SmMnS2Br (Pnma)

The starting structure is that of MnBiS2Cl (Pnma), with Bi replaced by Sm, and Cl replaced by Br.

VASP relaxed the atoms and the lattice in PBE, with PBE PAW potentials (S, Mn_pv, Br, Sm_3), a 520 eV cutoff, Gaussian smearing of 0.05 eV and 3×6×2 k-points along the computed cell's own vectors. The spins are collinear and spin–orbit coupling is left out, so no moment has an orbital part. An atom's moment is the part within a sphere round it, so the atoms' moments needn't add up to the cell's. In a test, such moments on V to Ni lay typically 0.2 to 0.4 μB from measured ordered moments. In a test, a search of spin orders like the one below ended with antiparallel spins for three in four known antiferromagnets, and with parallel ones for seven in eight ferromagnets.

Computing times, on virtual CPUs of a shared Intel Xeon server
Method | k-points | Work | Runs | Total CPU time
PBE (VASP) | 3×6×2 | 1 cell of 20 atoms, relaxed | 6 | 3.3 h
A total includes any relaxation, mostly from another method's geometry, and further runs for band edges, spin states, other properties or references, whose cells and meshes can differ.

The 4f electrons of Sm are frozen in the core, as in Sm³⁺, so no computed moment includes theirs. By Hund's rules the free ion has 0.71 μB, from spin and orbit together, and a crystal's field can lower that. The PBE formation energy is against the pure elements, each relaxed by the same method. It includes the fitted corrections of Wang et al. (2021) that the Materials Project uses: −0.503 eV for each S and −0.534 eV for each Br. In a test on known compounds, such values lay typically 0.05 eV per atom from measured enthalpies, and over 0.18 in one case of ten. It doesn't show whether the crystal is stable against other compounds.

Net spin moment of the 20-atom cell, without the 4f electrons of Sm: PBE gives 0.00 μB
Formation energy: PBE gives −1.673 eV/atom
Volume: PBE gives 22.49 Å³ per atom

In PBE the state given has antiparallel spins that cancel, and a gap at the computed k-points. Its spins started with sizes of 5 μB on Mn. The crystal was first relaxed from a start with parallel spins, and two other patterns of signs were then tried at that geometry. The lower lay 47 meV per atom of Mn below the first state, so it was relaxed in its turn and is the one given. The first had parallel spins, with a net moment of 19.95 μB for this cell. An order that wasn't tried may lie lower. The relaxation kept the symmetry of the atoms and their starting spins. Any distortions of under 0.02 Å were then averaged out.

The crystal is orthorhombic (Pnma). Its 20-atom cell in fractional coordinates:
a, b, c = 8.91, 3.949, 12.783 Å; α, β, γ = 90°, 90°, 90°
S 0.2503 0.25 0.3232
S 0.564 0.75 0.3992
S 0.7503 0.25 0.1768
S 0.064 0.75 0.1008
S 0.936 0.25 0.8992
S 0.7497 0.75 0.6768
S 0.436 0.25 0.6008
S 0.2497 0.75 0.8232
Mn 0.4811 0.75 0.7164
Mn 0.5189 0.25 0.2836
Mn 0.0189 0.25 0.2164
Mn 0.9811 0.75 0.7836
Br 0.0638 0.25 0.6037
Br 0.4362 0.75 0.1037
Br 0.9362 0.75 0.3963
Br 0.5638 0.25 0.8963
Sm 0.7648 0.75 0.0222
Sm 0.2352 0.25 0.9778
Sm 0.2648 0.75 0.4778
Sm 0.7352 0.25 0.5222

Spin moments in μB, without the 4f electrons of Sm, in the same order of atoms:
PBE: −0.01 −0.05 0.01 0.05 −0.05 0.01 0.05 −0.01 4.24 −4.24 4.24 −4.24 −0.02 −0.02 0.02 0.02 −0.03 0.03 0.03 −0.03